Relaxed structures: Ti5In4Al

Films of Ti5In4Al with (101) faces were cut to different thicknesses. Each has the bulk's composition, and bare surfaces. Indices refer to the conventional cell of the ordered crystal (P4/mmm). On the tetragonal axes of the simpler crystal in which Al and In aren't told apart, (101) is of the type {501}. The in-plane lattice was held at the bulk's, and all atoms relaxed.

The (101) surface of Ti5In4Al (P4/mmm), 5.8 Å film, relaxed in r2SCAN:
20
Lattice="21.2714 0 0 0 2.9513 0 0 0 18.2759" pbc="T T F"
Ti 11.689 0 6.278
Ti 16.355 0 6.945
In 2.204 1.476 7.032
Al 9.612 1.476 7.218
In 13.911 1.476 7.537
In 6.534 1.476 7.728
Ti 21.134 0 7.925
In 18.518 1.476 8.238
Ti 4.132 0 8.75
Ti 11.433 0 8.867
Ti 8.607 0 9.409
Ti 15.907 0 9.526
In 1.521 1.476 10.038
Ti 20.177 0 10.35
In 13.506 1.476 10.548
In 6.129 1.476 10.739
Al 10.427 1.476 11.058
In 17.835 1.476 11.243
Ti 3.685 0 11.331
Ti 8.35 0 11.998

The (101) surface of Ti5In4Al (P4/mmm), 5.8 Å film, relaxed in PBEsol:
20
Lattice="21.0709 0 0 0 2.9276 0 0 0 18.2759" pbc="T T F"
Ti 11.557 0 6.296
Ti 16.206 0 6.915
In 2.202 1.464 7.042
Al 9.484 1.464 7.236
In 13.785 1.464 7.529
In 6.458 1.464 7.751
Ti 20.971 0 7.951
In 18.345 1.464 8.222
Ti 4.077 0 8.785
Ti 11.334 0 8.841
Ti 8.516 0 9.435
Ti 15.774 0 9.491
In 1.506 1.464 10.054
Ti 19.95 0 10.325
In 13.392 1.464 10.524
In 6.065 1.464 10.747
Al 10.367 1.464 11.04
In 17.649 1.464 11.234
Ti 3.644 0 11.361
Ti 8.294 0 11.98

The (101) surface of Ti5In4Al (P4/mmm), 11.6 Å film, relaxed in r2SCAN:
40
Lattice="21.2714 0 0 0 2.9513 0 0 0 24.0743" pbc="T T F"
In 2.057 1.476 6.574
Ti 11.916 0 6.744
Ti 16.597 0 7.197
In 6.147 1.476 7.188
Al 9.877 1.476 7.741
Ti 21.152 0 7.818
In 14.183 1.476 7.856
Ti 3.919 0 8.41
In 18.716 1.476 8.516
Ti 7.923 0 9.032
Ti 11.749 0 9.339
In 1.646 1.476 9.604
Ti 16.245 0 9.776
In 5.681 1.476 10.245
Ti 20.527 0 10.599
Al 9.697 1.476 10.614
In 13.859 1.476 10.882
Ti 3.409 0 11.488
In 18.166 1.476 11.544
Ti 7.695 0 11.937
Ti 11.524 0 12.137
In 1.053 1.476 12.531
Ti 15.81 0 12.586
In 5.359 1.476 13.192
Ti 19.963 0 13.475
Al 9.522 1.476 13.461
In 13.538 1.476 13.829
Ti 2.973 0 14.299
In 17.573 1.476 14.47
Ti 7.469 0 14.735
Ti 11.296 0 15.042
In 0.502 1.476 15.558
Ti 15.3 0 15.664
In 5.035 1.476 16.218
Ti 19.338 0 16.256
Al 9.341 1.476 16.333
Ti 2.621 0 16.877
In 13.071 1.476 16.886
Ti 7.302 0 17.33
In 17.161 1.476 17.5

The (101) surface of Ti5In4Al (P4/mmm), 11.6 Å film, relaxed in PBEsol:
40
Lattice="21.0709 0 0 0 2.9276 0 0 0 24.0743" pbc="T T F"
In 2.077 1.464 6.629
Ti 11.784 0 6.778
Ti 16.447 0 7.239
In 6.099 1.464 7.235
Al 9.733 1.464 7.735
Ti 20.982 0 7.87
In 14.041 1.464 7.876
Ti 3.895 0 8.472
In 18.556 1.464 8.542
Ti 7.829 0 9.087
Ti 11.625 0 9.338
In 1.646 1.464 9.644
Ti 16.096 0 9.776
In 5.622 1.464 10.292
Ti 20.344 0 10.614
Al 9.596 1.464 10.624
In 13.725 1.464 10.861
Ti 3.377 0 11.522
In 17.998 1.464 11.533
Ti 7.616 0 11.959
Ti 11.422 0 12.115
In 1.039 1.464 12.542
Ti 15.66 0 12.553
In 5.312 1.464 13.213
Al 9.441 1.464 13.45
Ti 19.764 0 13.46
In 13.415 1.464 13.782
Ti 2.941 0 14.298
In 17.391 1.464 14.43
Ti 7.413 0 14.736
Ti 11.208 0 14.988
In 0.481 1.464 15.532
Ti 15.142 0 15.602
Ti 19.126 0 16.204
In 4.996 1.464 16.199
Al 9.304 1.464 16.339
Ti 2.59 0 16.835
In 12.938 1.464 16.839
Ti 7.253 0 17.297
In 16.96 1.464 17.445
